Relaxed structures: InGa2Al3Sb6

Hydrostatic pressure was applied to InGa2Al3Sb6. The atoms and the lattice relaxed at each pressure.

InGa2Al3Sb6 (P3m1), relaxed in HSE06 (our DFT code):
{"group": "P3m1", "cell": {"a": 4.398, "c": 21.586}, "sites": [["Al", "1b", "1/3", "2/3", 0.6665], ["Al", "1c", "2/3", "1/3", 0.339], ["Al", "1c", "2/3", "1/3", 0.831], ["Ga", "1a", 0, 0, 0.5025], ["Ga", "1a", 0, 0, 0.9947], ["In", "1b", "1/3", "2/3", 0.1655], ["Sb", "1a", 0, 0, 0.3791], ["Sb", "1a", 0, 0, 0.8712], ["Sb", "1b", "1/3", "2/3", 0.0348], ["Sb", "1b", "1/3", "2/3", 0.5427], ["Sb", "1c", "2/3", "1/3", 0.2158], ["Sb", "1c", "2/3", "1/3", 0.707]]}

InGa2Al3Sb6 (P3m1), relaxed in PBEsol+D3(BJ) (GPAW):
{"group": "P3m1", "cell": {"a": 4.336, "c": 21.221}, "sites": [["Al", "1b", "1/3", "2/3", 0.6666], ["Al", "1c", "2/3", "1/3", 0.3392], ["Al", "1c", "2/3", "1/3", 0.8313], ["Ga", "1a", 0, 0, 0.5026], ["Ga", "1a", 0, 0, 0.9951], ["In", "1b", "1/3", "2/3", 0.1651], ["Sb", "1a", 0, 0, 0.379], ["Sb", "1a", 0, 0, 0.8714], ["Sb", "1b", "1/3", "2/3", 0.0347], ["Sb", "1b", "1/3", "2/3", 0.5425], ["Sb", "1c", "2/3", "1/3", 0.2156], ["Sb", "1c", "2/3", "1/3", 0.7069]]}

InGa2Al3Sb6 (P3m1), relaxed in BEEF-vdW (VASP):
{"group": "P3m1", "cell": {"a": 4.474, "c": 21.925}, "sites": [["Al", "1b", "1/3", "2/3", 0.6667], ["Al", "1c", "2/3", "1/3", 0.3399], ["Al", "1c", "2/3", "1/3", 0.8304], ["Ga", "1a", 0, 0, 0.5034], ["Ga", "1a", 0, 0, 0.9941], ["In", "1b", "1/3", "2/3", 0.1651], ["Sb", "1a", 0, 0, 0.3795], ["Sb", "1a", 0, 0, 0.8702], ["Sb", "1b", "1/3", "2/3", 0.0341], ["Sb", "1b", "1/3", "2/3", 0.5434], ["Sb", "1c", "2/3", "1/3", 0.2167], ["Sb", "1c", "2/3", "1/3", 0.7067]]}

InGa2Al3Sb6 (P3m1), relaxed in r2SCAN+D3(BJ)+SOC (our DFT code):
{"group": "P3m1", "cell": {"a": 4.379, "c": 21.464}, "sites": [["Al", "1b", "1/3", "2/3", 0.6665], ["Al", "1c", "2/3", "1/3", 0.3393], ["Al", "1c", "2/3", "1/3", 0.8311], ["Ga", "1a", 0, 0, 0.5026], ["Ga", "1a", 0, 0, 0.9947], ["In", "1b", "1/3", "2/3", 0.1652], ["Sb", "1a", 0, 0, 0.3793], ["Sb", "1a", 0, 0, 0.8712], ["Sb", "1b", "1/3", "2/3", 0.0345], ["Sb", "1b", "1/3", "2/3", 0.5426], ["Sb", "1c", "2/3", "1/3", 0.216], ["Sb", "1c", "2/3", "1/3", 0.7069]]}

InGa2Al3Sb6 (P3m1), relaxed in HSEsol (VASP):
{"group": "P3m1", "cell": {"a": 4.361, "c": 21.399}, "sites": [["Al", "1b", "1/3", "2/3", 0.6664], ["Al", "1c", "2/3", "1/3", 0.3389], ["Al", "1c", "2/3", "1/3", 0.8313], ["Ga", "1a", 0, 0, 0.5024], ["Ga", "1a", 0, 0, 0.9951], ["In", "1b", "1/3", "2/3", 0.1653], ["Sb", "1a", 0, 0, 0.3792], ["Sb", "1a", 0, 0, 0.8718], ["Sb", "1b", "1/3", "2/3", 0.0348], ["Sb", "1b", "1/3", "2/3", 0.5423], ["Sb", "1c", "2/3", "1/3", 0.2154], ["Sb", "1c", "2/3", "1/3", 0.7071]]}

InGa2Al3Sb6 (P3m1), relaxed in LDA (SIESTA):
{"group": "P3m1", "cell": {"a": 4.368, "c": 21.382}, "sites": [["Al", "1b", "1/3", "2/3", 0.6665], ["Al", "1c", "2/3", "1/3", 0.3391], ["Al", "1c", "2/3", "1/3", 0.8313], ["Ga", "1a", 0, 0, 0.5025], ["Ga", "1a", 0, 0, 0.995], ["In", "1b", "1/3", "2/3", 0.1653], ["Sb", "1a", 0, 0, 0.3791], ["Sb", "1a", 0, 0, 0.8715], ["Sb", "1b", "1/3", "2/3", 0.0347], ["Sb", "1b", "1/3", "2/3", 0.5425], ["Sb", "1c", "2/3", "1/3", 0.2155], ["Sb", "1c", "2/3", "1/3", 0.707]]}

InGa2Al3Sb6 (P3m1), at 1 GPa, relaxed in HSE06 (our DFT code):
{"group": "P3m1", "cell": {"a": 4.371, "c": 21.459}, "sites": [["Al", "1b", "1/3", "2/3", 0.6665], ["Al", "1c", "2/3", "1/3", 0.3391], ["Al", "1c", "2/3", "1/3", 0.831], ["Ga", "1a", 0, 0, 0.5026], ["Ga", "1a", 0, 0, 0.9947], ["In", "1b", "1/3", "2/3", 0.1653], ["Sb", "1a", 0, 0, 0.3792], ["Sb", "1a", 0, 0, 0.8712], ["Sb", "1b", "1/3", "2/3", 0.0347], ["Sb", "1b", "1/3", "2/3", 0.5427], ["Sb", "1c", "2/3", "1/3", 0.2159], ["Sb", "1c", "2/3", "1/3", 0.707]]}

InGa2Al3Sb6 (P3m1), at 1 GPa, relaxed in PBEsol (our DFT code):
{"group": "P3m1", "cell": {"a": 4.359, "c": 21.342}, "sites": [["Al", "1b", "1/3", "2/3", 0.6665], ["Al", "1c", "2/3", "1/3", 0.3393], ["Al", "1c", "2/3", "1/3", 0.8312], ["Ga", "1a", 0, 0, 0.5027], ["Ga", "1a", 0, 0, 0.9949], ["In", "1b", "1/3", "2/3", 0.1651], ["Sb", "1a", 0, 0, 0.3793], ["Sb", "1a", 0, 0, 0.8714], ["Sb", "1b", "1/3", "2/3", 0.0345], ["Sb", "1b", "1/3", "2/3", 0.5425], ["Sb", "1c", "2/3", "1/3", 0.2158], ["Sb", "1c", "2/3", "1/3", 0.7069]]}

InGa2Al3Sb6 (P3m1), at 1 GPa, relaxed in r2SCAN (our DFT code):
{"group": "P3m1", "cell": {"a": 4.375, "c": 21.444}, "sites": [["Al", "1b", "1/3", "2/3", 0.6665], ["Al", "1c", "2/3", "1/3", 0.3394], ["Al", "1c", "2/3", "1/3", 0.8311], ["Ga", "1a", 0, 0, 0.5026], ["Ga", "1a", 0, 0, 0.9946], ["In", "1b", "1/3", "2/3", 0.1652], ["Sb", "1a", 0, 0, 0.3793], ["Sb", "1a", 0, 0, 0.8713], ["Sb", "1b", "1/3", "2/3", 0.0344], ["Sb", "1b", "1/3", "2/3", 0.5426], ["Sb", "1c", "2/3", "1/3", 0.216], ["Sb", "1c", "2/3", "1/3", 0.7069]]}

InGa2Al3Sb6 (P3m1), at 1 GPa, relaxed in BEEF-vdW (VASP):
{"group": "P3m1", "cell": {"a": 4.442, "c": 21.767}, "sites": [["Al", "1b", "1/3", "2/3", 0.6667], ["Al", "1c", "2/3", "1/3", 0.34], ["Al", "1c", "2/3", "1/3", 0.8304], ["Ga", "1a", 0, 0, 0.5035], ["Ga", "1a", 0, 0, 0.9941], ["In", "1b", "1/3", "2/3", 0.1648], ["Sb", "1a", 0, 0, 0.3796], ["Sb", "1a", 0, 0, 0.8702], ["Sb", "1b", "1/3", "2/3", 0.0339], ["Sb", "1b", "1/3", "2/3", 0.5433], ["Sb", "1c", "2/3", "1/3", 0.2168], ["Sb", "1c", "2/3", "1/3", 0.7067]]}

InGa2Al3Sb6 (P3m1), at 1 GPa, relaxed in r2SCAN+D3(BJ)+SOC (our DFT code):
{"group": "P3m1", "cell": {"a": 4.353, "c": 21.34}, "sites": [["Al", "1b", "1/3", "2/3", 0.6665], ["Al", "1c", "2/3", "1/3", 0.3394], ["Al", "1c", "2/3", "1/3", 0.8311], ["Ga", "1a", 0, 0, 0.5027], ["Ga", "1a", 0, 0, 0.9946], ["In", "1b", "1/3", "2/3", 0.1651], ["Sb", "1a", 0, 0, 0.3794], ["Sb", "1a", 0, 0, 0.8712], ["Sb", "1b", "1/3", "2/3", 0.0344], ["Sb", "1b", "1/3", "2/3", 0.5426], ["Sb", "1c", "2/3", "1/3", 0.2161], ["Sb", "1c", "2/3", "1/3", 0.7069]]}

InGa2Al3Sb6 (P3m1), at 1 GPa, relaxed in HSEsol (VASP):
{"group": "P3m1", "cell": {"a": 4.337, "c": 21.282}, "sites": [["Al", "1b", "1/3", "2/3", 0.6664], ["Al", "1c", "2/3", "1/3", 0.339], ["Al", "1c", "2/3", "1/3", 0.8313], ["Ga", "1a", 0, 0, 0.5025], ["Ga", "1a", 0, 0, 0.9951], ["In", "1b", "1/3", "2/3", 0.1651], ["Sb", "1a", 0, 0, 0.3793], ["Sb", "1a", 0, 0, 0.8718], ["Sb", "1b", "1/3", "2/3", 0.0347], ["Sb", "1b", "1/3", "2/3", 0.5423], ["Sb", "1c", "2/3", "1/3", 0.2155], ["Sb", "1c", "2/3", "1/3", 0.7071]]}

InGa2Al3Sb6 (P3m1), at 1 GPa, relaxed in LDA (SIESTA):
{"group": "P3m1", "cell": {"a": 4.342, "c": 21.261}, "sites": [["Al", "1b", "1/3", "2/3", 0.6665], ["Al", "1c", "2/3", "1/3", 0.3392], ["Al", "1c", "2/3", "1/3", 0.8312], ["Ga", "1a", 0, 0, 0.5025], ["Ga", "1a", 0, 0, 0.995], ["In", "1b", "1/3", "2/3", 0.1652], ["Sb", "1a", 0, 0, 0.3791], ["Sb", "1a", 0, 0, 0.8715], ["Sb", "1b", "1/3", "2/3", 0.0347], ["Sb", "1b", "1/3", "2/3", 0.5425], ["Sb", "1c", "2/3", "1/3", 0.2156], ["Sb", "1c", "2/3", "1/3", 0.7069]]}

InGa2Al3Sb6 (P3m1), at 2 GPa, relaxed in HSE06 (our DFT code):
{"group": "P3m1", "cell": {"a": 4.346, "c": 21.342}, "sites": [["Al", "1b", "1/3", "2/3", 0.6665], ["Al", "1c", "2/3", "1/3", 0.3392], ["Al", "1c", "2/3", "1/3", 0.831], ["Ga", "1a", 0, 0, 0.5026], ["Ga", "1a", 0, 0, 0.9947], ["In", "1b", "1/3", "2/3", 0.1652], ["Sb", "1a", 0, 0, 0.3793], ["Sb", "1a", 0, 0, 0.8712], ["Sb", "1b", "1/3", "2/3", 0.0346], ["Sb", "1b", "1/3", "2/3", 0.5427], ["Sb", "1c", "2/3", "1/3", 0.216], ["Sb", "1c", "2/3", "1/3", 0.707]]}

InGa2Al3Sb6 (P3m1), at 2 GPa, relaxed in PBEsol (our DFT code):
{"group": "P3m1", "cell": {"a": 4.334, "c": 21.222}, "sites": [["Al", "1b", "1/3", "2/3", 0.6665], ["Al", "1c", "2/3", "1/3", 0.3394], ["Al", "1c", "2/3", "1/3", 0.8312], ["Ga", "1a", 0, 0, 0.5027], ["Ga", "1a", 0, 0, 0.9949], ["In", "1b", "1/3", "2/3", 0.1649], ["Sb", "1a", 0, 0, 0.3793], ["Sb", "1a", 0, 0, 0.8714], ["Sb", "1b", "1/3", "2/3", 0.0343], ["Sb", "1b", "1/3", "2/3", 0.5425], ["Sb", "1c", "2/3", "1/3", 0.2159], ["Sb", "1c", "2/3", "1/3", 0.7069]]}

InGa2Al3Sb6 (P3m1), at 2 GPa, relaxed in r2SCAN (our DFT code):
{"group": "P3m1", "cell": {"a": 4.351, "c": 21.326}, "sites": [["Al", "1b", "1/3", "2/3", 0.6665], ["Al", "1c", "2/3", "1/3", 0.3394], ["Al", "1c", "2/3", "1/3", 0.8311], ["Ga", "1a", 0, 0, 0.5027], ["Ga", "1a", 0, 0, 0.9946], ["In", "1b", "1/3", "2/3", 0.165], ["Sb", "1a", 0, 0, 0.3794], ["Sb", "1a", 0, 0, 0.8712], ["Sb", "1b", "1/3", "2/3", 0.0343], ["Sb", "1b", "1/3", "2/3", 0.5426], ["Sb", "1c", "2/3", "1/3", 0.2161], ["Sb", "1c", "2/3", "1/3", 0.7069]]}

InGa2Al3Sb6 (P3m1), at 2 GPa, relaxed in BEEF-vdW (VASP):
{"group": "P3m1", "cell": {"a": 4.41, "c": 21.608}, "sites": [["Al", "1b", "1/3", "2/3", 0.6668], ["Al", "1c", "2/3", "1/3", 0.3398], ["Al", "1c", "2/3", "1/3", 0.8306], ["Ga", "1a", 0, 0, 0.503], ["Ga", "1a", 0, 0, 0.9941], ["In", "1b", "1/3", "2/3", 0.1652], ["Sb", "1a", 0, 0, 0.3793], ["Sb", "1a", 0, 0, 0.8703], ["Sb", "1b", "1/3", "2/3", 0.0342], ["Sb", "1b", "1/3", "2/3", 0.5433], ["Sb", "1c", "2/3", "1/3", 0.2167], ["Sb", "1c", "2/3", "1/3", 0.7068]]}

InGa2Al3Sb6 (P3m1), at 2 GPa, relaxed in r2SCAN+D3(BJ)+SOC (our DFT code):
{"group": "P3m1", "cell": {"a": 4.329, "c": 21.227}, "sites": [["Al", "1b", "1/3", "2/3", 0.6665], ["Al", "1c", "2/3", "1/3", 0.3395], ["Al", "1c", "2/3", "1/3", 0.8311], ["Ga", "1a", 0, 0, 0.5027], ["Ga", "1a", 0, 0, 0.9946], ["In", "1b", "1/3", "2/3", 0.1649], ["Sb", "1a", 0, 0, 0.3794], ["Sb", "1a", 0, 0, 0.8712], ["Sb", "1b", "1/3", "2/3", 0.0343], ["Sb", "1b", "1/3", "2/3", 0.5426], ["Sb", "1c", "2/3", "1/3", 0.2162], ["Sb", "1c", "2/3", "1/3", 0.7069]]}

InGa2Al3Sb6 (P3m1), at 2 GPa, relaxed in HSEsol (VASP):
{"group": "P3m1", "cell": {"a": 4.314, "c": 21.173}, "sites": [["Al", "1b", "1/3", "2/3", 0.6664], ["Al", "1c", "2/3", "1/3", 0.3391], ["Al", "1c", "2/3", "1/3", 0.8313], ["Ga", "1a", 0, 0, 0.5026], ["Ga", "1a", 0, 0, 0.9951], ["In", "1b", "1/3", "2/3", 0.165], ["Sb", "1a", 0, 0, 0.3793], ["Sb", "1a", 0, 0, 0.8718], ["Sb", "1b", "1/3", "2/3", 0.0346], ["Sb", "1b", "1/3", "2/3", 0.5423], ["Sb", "1c", "2/3", "1/3", 0.2156], ["Sb", "1c", "2/3", "1/3", 0.707]]}

InGa2Al3Sb6 (P3m1), at 2 GPa, relaxed in LDA (SIESTA):
{"group": "P3m1", "cell": {"a": 4.318, "c": 21.148}, "sites": [["Al", "1b", "1/3", "2/3", 0.6666], ["Al", "1c", "2/3", "1/3", 0.3393], ["Al", "1c", "2/3", "1/3", 0.8312], ["Ga", "1a", 0, 0, 0.5026], ["Ga", "1a", 0, 0, 0.995], ["In", "1b", "1/3", "2/3", 0.165], ["Sb", "1a", 0, 0, 0.3792], ["Sb", "1a", 0, 0, 0.8714], ["Sb", "1b", "1/3", "2/3", 0.0346], ["Sb", "1b", "1/3", "2/3", 0.5425], ["Sb", "1c", "2/3", "1/3", 0.2157], ["Sb", "1c", "2/3", "1/3", 0.7069]]}

InGa2Al3Sb6 (P3m1), at 3 GPa, relaxed in HSE06 (our DFT code):
{"group": "P3m1", "cell": {"a": 4.323, "c": 21.233}, "sites": [["Al", "1b", "1/3", "2/3", 0.6666], ["Al", "1c", "2/3", "1/3", 0.3393], ["Al", "1c", "2/3", "1/3", 0.831], ["Ga", "1a", 0, 0, 0.5027], ["Ga", "1a", 0, 0, 0.9947], ["In", "1b", "1/3", "2/3", 0.165], ["Sb", "1a", 0, 0, 0.3793], ["Sb", "1a", 0, 0, 0.8712], ["Sb", "1b", "1/3", "2/3", 0.0345], ["Sb", "1b", "1/3", "2/3", 0.5427], ["Sb", "1c", "2/3", "1/3", 0.2161], ["Sb", "1c", "2/3", "1/3", 0.707]]}

InGa2Al3Sb6 (P3m1), at 3 GPa, relaxed in PBEsol (our DFT code):
{"group": "P3m1", "cell": {"a": 4.311, "c": 21.111}, "sites": [["Al", "1b", "1/3", "2/3", 0.6666], ["Al", "1c", "2/3", "1/3", 0.3395], ["Al", "1c", "2/3", "1/3", 0.8312], ["Ga", "1a", 0, 0, 0.5028], ["Ga", "1a", 0, 0, 0.9948], ["In", "1b", "1/3", "2/3", 0.1648], ["Sb", "1a", 0, 0, 0.3794], ["Sb", "1a", 0, 0, 0.8713], ["Sb", "1b", "1/3", "2/3", 0.0342], ["Sb", "1b", "1/3", "2/3", 0.5425], ["Sb", "1c", "2/3", "1/3", 0.216], ["Sb", "1c", "2/3", "1/3", 0.7069]]}

InGa2Al3Sb6 (P3m1), at 3 GPa, relaxed in r2SCAN (our DFT code):
{"group": "P3m1", "cell": {"a": 4.328, "c": 21.217}, "sites": [["Al", "1b", "1/3", "2/3", 0.6665], ["Al", "1c", "2/3", "1/3", 0.3395], ["Al", "1c", "2/3", "1/3", 0.8311], ["Ga", "1a", 0, 0, 0.5027], ["Ga", "1a", 0, 0, 0.9946], ["In", "1b", "1/3", "2/3", 0.1649], ["Sb", "1a", 0, 0, 0.3794], ["Sb", "1a", 0, 0, 0.8712], ["Sb", "1b", "1/3", "2/3", 0.0342], ["Sb", "1b", "1/3", "2/3", 0.5426], ["Sb", "1c", "2/3", "1/3", 0.2162], ["Sb", "1c", "2/3", "1/3", 0.7069]]}

InGa2Al3Sb6 (P3m1), at 3 GPa, relaxed in BEEF-vdW (VASP):
{"group": "P3m1", "cell": {"a": 4.383, "c": 21.479}, "sites": [["Al", "1b", "1/3", "2/3", 0.6668], ["Al", "1c", "2/3", "1/3", 0.3398], ["Al", "1c", "2/3", "1/3", 0.8306], ["Ga", "1a", 0, 0, 0.5029], ["Ga", "1a", 0, 0, 0.9941], ["In", "1b", "1/3", "2/3", 0.1652], ["Sb", "1a", 0, 0, 0.3793], ["Sb", "1a", 0, 0, 0.8703], ["Sb", "1b", "1/3", "2/3", 0.0342], ["Sb", "1b", "1/3", "2/3", 0.5432], ["Sb", "1c", "2/3", "1/3", 0.2167], ["Sb", "1c", "2/3", "1/3", 0.7068]]}

InGa2Al3Sb6 (P3m1), at 3 GPa, relaxed in r2SCAN+D3(BJ)+SOC (our DFT code):
{"group": "P3m1", "cell": {"a": 4.307, "c": 21.122}, "sites": [["Al", "1b", "1/3", "2/3", 0.6665], ["Al", "1c", "2/3", "1/3", 0.3396], ["Al", "1c", "2/3", "1/3", 0.831], ["Ga", "1a", 0, 0, 0.5028], ["Ga", "1a", 0, 0, 0.9946], ["In", "1b", "1/3", "2/3", 0.1647], ["Sb", "1a", 0, 0, 0.3795], ["Sb", "1a", 0, 0, 0.8712], ["Sb", "1b", "1/3", "2/3", 0.0342], ["Sb", "1b", "1/3", "2/3", 0.5426], ["Sb", "1c", "2/3", "1/3", 0.2163], ["Sb", "1c", "2/3", "1/3", 0.7069]]}

InGa2Al3Sb6 (P3m1), at 3 GPa, relaxed in HSEsol (VASP):
{"group": "P3m1", "cell": {"a": 4.292, "c": 21.071}, "sites": [["Al", "1b", "1/3", "2/3", 0.6664], ["Al", "1c", "2/3", "1/3", 0.3392], ["Al", "1c", "2/3", "1/3", 0.8312], ["Ga", "1a", 0, 0, 0.5026], ["Ga", "1a", 0, 0, 0.995], ["In", "1b", "1/3", "2/3", 0.1648], ["Sb", "1a", 0, 0, 0.3794], ["Sb", "1a", 0, 0, 0.8717], ["Sb", "1b", "1/3", "2/3", 0.0345], ["Sb", "1b", "1/3", "2/3", 0.5423], ["Sb", "1c", "2/3", "1/3", 0.2157], ["Sb", "1c", "2/3", "1/3", 0.707]]}

InGa2Al3Sb6 (P3m1), at 3 GPa, relaxed in LDA (SIESTA):
{"group": "P3m1", "cell": {"a": 4.296, "c": 21.043}, "sites": [["Al", "1b", "1/3", "2/3", 0.6666], ["Al", "1c", "2/3", "1/3", 0.3394], ["Al", "1c", "2/3", "1/3", 0.8312], ["Ga", "1a", 0, 0, 0.5026], ["Ga", "1a", 0, 0, 0.9949], ["In", "1b", "1/3", "2/3", 0.1649], ["Sb", "1a", 0, 0, 0.3792], ["Sb", "1a", 0, 0, 0.8714], ["Sb", "1b", "1/3", "2/3", 0.0345], ["Sb", "1b", "1/3", "2/3", 0.5425], ["Sb", "1c", "2/3", "1/3", 0.2159], ["Sb", "1c", "2/3", "1/3", 0.7069]]}

InGa2Al3Sb6 (P3m1), at 4 GPa, relaxed in HSE06 (our DFT code):
{"group": "P3m1", "cell": {"a": 4.302, "c": 21.132}, "sites": [["Al", "1b", "1/3", "2/3", 0.6666], ["Al", "1c", "2/3", "1/3", 0.3394], ["Al", "1c", "2/3", "1/3", 0.8309], ["Ga", "1a", 0, 0, 0.5028], ["Ga", "1a", 0, 0, 0.9946], ["In", "1b", "1/3", "2/3", 0.1648], ["Sb", "1a", 0, 0, 0.3794], ["Sb", "1a", 0, 0, 0.8712], ["Sb", "1b", "1/3", "2/3", 0.0344], ["Sb", "1b", "1/3", "2/3", 0.5427], ["Sb", "1c", "2/3", "1/3", 0.2162], ["Sb", "1c", "2/3", "1/3", 0.707]]}

InGa2Al3Sb6 (P3m1), at 4 GPa, relaxed in PBEsol (our DFT code):
{"group": "P3m1", "cell": {"a": 4.289, "c": 21.007}, "sites": [["Al", "1b", "1/3", "2/3", 0.6666], ["Al", "1c", "2/3", "1/3", 0.3396], ["Al", "1c", "2/3", "1/3", 0.8311], ["Ga", "1a", 0, 0, 0.5029], ["Ga", "1a", 0, 0, 0.9948], ["In", "1b", "1/3", "2/3", 0.1646], ["Sb", "1a", 0, 0, 0.3795], ["Sb", "1a", 0, 0, 0.8713], ["Sb", "1b", "1/3", "2/3", 0.0341], ["Sb", "1b", "1/3", "2/3", 0.5425], ["Sb", "1c", "2/3", "1/3", 0.2161], ["Sb", "1c", "2/3", "1/3", 0.7069]]}

InGa2Al3Sb6 (P3m1), at 4 GPa, relaxed in r2SCAN (our DFT code):
{"group": "P3m1", "cell": {"a": 4.306, "c": 21.116}, "sites": [["Al", "1b", "1/3", "2/3", 0.6665], ["Al", "1c", "2/3", "1/3", 0.3396], ["Al", "1c", "2/3", "1/3", 0.8311], ["Ga", "1a", 0, 0, 0.5028], ["Ga", "1a", 0, 0, 0.9946], ["In", "1b", "1/3", "2/3", 0.1647], ["Sb", "1a", 0, 0, 0.3795], ["Sb", "1a", 0, 0, 0.8712], ["Sb", "1b", "1/3", "2/3", 0.0341], ["Sb", "1b", "1/3", "2/3", 0.5426], ["Sb", "1c", "2/3", "1/3", 0.2163], ["Sb", "1c", "2/3", "1/3", 0.7069]]}

InGa2Al3Sb6 (P3m1), at 4 GPa, relaxed in PBEsol+D3(BJ) (GPAW):
{"group": "P3m1", "cell": {"a": 4.247, "c": 20.798}, "sites": [["Al", "1b", "1/3", "2/3", 0.6666], ["Al", "1c", "2/3", "1/3", 0.3395], ["Al", "1c", "2/3", "1/3", 0.8312], ["Ga", "1a", 0, 0, 0.5029], ["Ga", "1a", 0, 0, 0.995], ["In", "1b", "1/3", "2/3", 0.1645], ["Sb", "1a", 0, 0, 0.3792], ["Sb", "1a", 0, 0, 0.8713], ["Sb", "1b", "1/3", "2/3", 0.0343], ["Sb", "1b", "1/3", "2/3", 0.5425], ["Sb", "1c", "2/3", "1/3", 0.216], ["Sb", "1c", "2/3", "1/3", 0.7069]]}

InGa2Al3Sb6 (P3m1), at 4 GPa, relaxed in BEEF-vdW (VASP):
{"group": "P3m1", "cell": {"a": 4.358, "c": 21.362}, "sites": [["Al", "1b", "1/3", "2/3", 0.6668], ["Al", "1c", "2/3", "1/3", 0.3399], ["Al", "1c", "2/3", "1/3", 0.8307], ["Ga", "1a", 0, 0, 0.503], ["Ga", "1a", 0, 0, 0.9941], ["In", "1b", "1/3", "2/3", 0.165], ["Sb", "1a", 0, 0, 0.3793], ["Sb", "1a", 0, 0, 0.8703], ["Sb", "1b", "1/3", "2/3", 0.0341], ["Sb", "1b", "1/3", "2/3", 0.5432], ["Sb", "1c", "2/3", "1/3", 0.2168], ["Sb", "1c", "2/3", "1/3", 0.7068]]}

InGa2Al3Sb6 (P3m1), at 4 GPa, relaxed in r2SCAN+D3(BJ)+SOC (our DFT code):
{"group": "P3m1", "cell": {"a": 4.286, "c": 21.024}, "sites": [["Al", "1b", "1/3", "2/3", 0.6666], ["Al", "1c", "2/3", "1/3", 0.3397], ["Al", "1c", "2/3", "1/3", 0.831], ["Ga", "1a", 0, 0, 0.5028], ["Ga", "1a", 0, 0, 0.9946], ["In", "1b", "1/3", "2/3", 0.1646], ["Sb", "1a", 0, 0, 0.3795], ["Sb", "1a", 0, 0, 0.8712], ["Sb", "1b", "1/3", "2/3", 0.0341], ["Sb", "1b", "1/3", "2/3", 0.5426], ["Sb", "1c", "2/3", "1/3", 0.2164], ["Sb", "1c", "2/3", "1/3", 0.7069]]}

InGa2Al3Sb6 (P3m1), at 4 GPa, relaxed in HSEsol (VASP):
{"group": "P3m1", "cell": {"a": 4.272, "c": 20.976}, "sites": [["Al", "1b", "1/3", "2/3", 0.6664], ["Al", "1c", "2/3", "1/3", 0.3392], ["Al", "1c", "2/3", "1/3", 0.8312], ["Ga", "1a", 0, 0, 0.5027], ["Ga", "1a", 0, 0, 0.995], ["In", "1b", "1/3", "2/3", 0.1647], ["Sb", "1a", 0, 0, 0.3795], ["Sb", "1a", 0, 0, 0.8717], ["Sb", "1b", "1/3", "2/3", 0.0345], ["Sb", "1b", "1/3", "2/3", 0.5424], ["Sb", "1c", "2/3", "1/3", 0.2158], ["Sb", "1c", "2/3", "1/3", 0.707]]}

InGa2Al3Sb6 (P3m1), at 4 GPa, relaxed in LDA (SIESTA):
{"group": "P3m1", "cell": {"a": 4.275, "c": 20.946}, "sites": [["Al", "1b", "1/3", "2/3", 0.6666], ["Al", "1c", "2/3", "1/3", 0.3395], ["Al", "1c", "2/3", "1/3", 0.8312], ["Ga", "1a", 0, 0, 0.5027], ["Ga", "1a", 0, 0, 0.9949], ["In", "1b", "1/3", "2/3", 0.1647], ["Sb", "1a", 0, 0, 0.3793], ["Sb", "1a", 0, 0, 0.8714], ["Sb", "1b", "1/3", "2/3", 0.0344], ["Sb", "1b", "1/3", "2/3", 0.5425], ["Sb", "1c", "2/3", "1/3", 0.216], ["Sb", "1c", "2/3", "1/3", 0.7069]]}
